Relaxed structures: NbN

In NbN, every Nb atom was replaced by In or Ta. Each began in the structure of NbN, and the atoms and the lattice relaxed within its symmetry.

NbN (P63mc), unstable to distortion according to a learned potential, relaxed in PW91 (VASP):
{"group": "P6_3mc", "cell": {"a": 3.208, "c": 6.057}, "sites": [["N", "2b", "1/3", "2/3", 0.3576], ["Nb", "2b", "1/3", "2/3", 0.0274]]}

TaN (P63mc), unstable to distortion according to a learned potential, relaxed in PW91 (VASP):
{"group": "P6_3mc", "cell": {"a": 3.158, "c": 6.114}, "sites": [["N", "2b", "1/3", "2/3", 0.3546], ["Ta", "2b", "1/3", "2/3", 0.0304]]}
